Relaxed structures: WMo2S6

Sheets with different numbers of (001) layers were taken from layered WMo2S6, stacked as in the bulk. Indices refer to the conventional cell of the ordered crystal (Cm). On the hexagonal axes of the simpler crystal in which Mo and W aren't told apart, (001) is of the type {0001}. Each sheet stands free in vacuum, and its atoms and in-plane lattice relaxed.

A sheet of WMo2S6 (Cm), 1 layer, relaxed in PBE+D3(BJ):
9
Lattice="5.4677 0 0 -2.7338 4.7352 0 0 0 16.1316" pbc="T T F"
S 0.001 0.001 6.496
S 2.732 1.578 6.496
S 0.001 3.155 6.496
Mo 3.645 0 8.066
W 0.911 1.578 8.066
Mo -1.823 3.157 8.066
S 0.001 0.001 9.636
S 2.732 1.578 9.636
S 0.001 3.155 9.636

A sheet of WMo2S6 (Cm), 2 layers, relaxed in PBE+D3(BJ):
18
Lattice="5.4667 0 0 -2.7334 4.7343 0 0 0 22.1408" pbc="T T F"
S 0 0.001 6.486
S 2.731 1.577 6.485
S 0 3.154 6.485
W 0.911 1.577 8.056
Mo 3.644 3.155 8.055
Mo 0.911 4.734 8.055
S 0 0.001 9.622
S 2.731 1.577 9.622
S 0 3.154 9.622
S 4.556 1.576 12.519
S 1.823 3.157 12.519
S -0.913 4.734 12.519
Mo 2.733 1.577 14.087
Mo 0 3.156 14.087
W 2.733 4.734 14.086
S 4.556 1.576 15.656
S 1.823 3.157 15.656
S -0.913 4.734 15.656

A sheet of WMo2S6 (Cm), 3 layers, relaxed in PBE+D3(BJ):
27
Lattice="5.4665 0 0 -2.7332 4.7341 0 0 0 28.1499" pbc="T T F"
S 0 0 6.482
S 2.731 1.577 6.482
S 0 3.153 6.482
W 0.91 1.577 8.053
Mo 3.644 3.155 8.052
Mo 0.91 4.733 8.052
S 0 0 9.618
S 2.731 1.577 9.618
S 0 3.153 9.618
S 4.556 1.575 12.509
S 1.822 3.156 12.509
S -0.914 4.733 12.509
Mo 2.733 1.577 14.076
Mo -0.001 3.155 14.076
W 2.732 4.733 14.076
S 4.556 1.575 15.641
S 1.822 3.156 15.641
S -0.914 4.733 15.641
S 0.911 1.578 18.532
S 3.642 3.155 18.532
S 0.911 4.731 18.532
Mo 4.554 1.576 20.099
W 1.821 3.154 20.098
Mo -0.912 4.733 20.099
S 0.911 1.578 21.668
S 3.642 3.155 21.668
S 0.911 4.731 21.668

A sheet of WMo2S6 (Cm), 4 layers, relaxed in PBE+D3(BJ):
36
Lattice="5.4666 0 0 -2.7332 4.7342 0 0 0 34.1591" pbc="T T F"
S 0 0 6.48
S 2.731 1.576 6.48
S 0 3.153 6.48
W 0.91 1.576 8.051
Mo 3.643 3.154 8.05
Mo 0.91 4.733 8.05
S 0 0 9.617
S 2.731 1.576 9.617
S 0 3.153 9.617
S 4.555 1.575 12.505
S 1.822 3.156 12.505
S -0.914 4.732 12.505
Mo 2.732 1.576 14.073
Mo -0.001 3.154 14.073
W 2.732 4.732 14.073
S 4.555 1.574 15.638
S 1.822 3.156 15.638
S -0.914 4.732 15.638
S 0.911 1.577 18.521
S 3.641 3.154 18.521
S 0.911 4.73 18.521
Mo 4.554 1.576 20.088
W 1.821 3.154 20.089
Mo -0.912 4.732 20.088
S 0.911 1.578 21.654
S 3.641 3.154 21.654
S 0.911 4.73 21.654
S 2.73 1.576 24.542
S -0.001 3.152 24.542
S 2.733 4.733 24.542
W 0.91 1.576 26.109
Mo 3.643 3.154 26.11
Mo 0.91 4.732 26.11
S 2.73 1.576 27.679
S 0 3.152 27.679
S 2.733 4.733 27.679
